Relaxed structures: ErNiC2

Films of ErNiC2 with (010) faces were cut to different thicknesses. Each has the bulk's composition, and bare surfaces. The in-plane lattice was held at the bulk's, and all atoms relaxed.

The (010) surface of ErNiC2 (Amm2), 4.5 Å film, spin-polarized, relaxed in PBEsol:
8
Lattice="5.9429 0 0 0 3.51 0 0 0 16.6018" pbc="T T F"
C 1.207 1.755 6.727
Ni 5.345 1.755 7.125
Er 2.861 0 7.165
C 1.228 1.755 8.073
C 4.2 1.755 8.528
Er 5.833 0 9.436
Ni 2.373 1.755 9.477
C 4.179 1.755 9.874
